Relaxed structures: HfTiO4

In HfTiO4 at 8 GPa, every Ti atom was replaced by V, Zr or Sn. Each began in the structure of HfTiO4, and the atoms and the lattice relaxed at 8 GPa within its symmetry.

HfVO4 (Pmmn), at 8 GPa, spin-polarized, relaxed in PBEsol (VASP):
{"group": "Pmmn", "origin": 2, "cell": {"a": 3.385, "b": 3.435, "c": 9.9}, "sites": [["Hf", "2a", 0.25, 0.25, 0.8686], ["O", "2b", 0.25, 0.75, 0.0235], ["O", "2b", 0.25, 0.75, 0.2888], ["O", "2b", 0.25, 0.75, 0.5286], ["O", "2b", 0.25, 0.75, 0.7645], ["V", "2a", 0.25, 0.25, 0.3792]]}

HfZrO4 (Pmmn), at 8 GPa, relaxed in PBEsol (VASP):
{"group": "Pmmn", "origin": 2, "cell": {"a": 3.534, "b": 3.534, "c": 10.13}, "sites": [["Hf", "2a", 0.25, 0.25, 0.1242], ["O", "2b", 0.25, 0.75, 0.0196], ["O", "2b", 0.25, 0.75, 0.2676], ["O", "2b", 0.25, 0.75, 0.5193], ["O", "2b", 0.25, 0.75, 0.7713], ["Zr", "2a", 0.25, 0.25, 0.6258]]}

HfSnO4 (Pmmn), at 8 GPa, relaxed in PBEsol (VASP):
{"group": "Pmmn", "origin": 2, "cell": {"a": 3.504, "b": 3.545, "c": 10.336}, "sites": [["Hf", "2a", 0.25, 0.25, 0.1223], ["O", "2b", 0.25, 0.75, 0.0258], ["O", "2b", 0.25, 0.75, 0.2738], ["O", "2b", 0.25, 0.75, 0.5281], ["O", "2b", 0.25, 0.75, 0.7798], ["Sn", "2a", 0.25, 0.25, 0.6258]]}
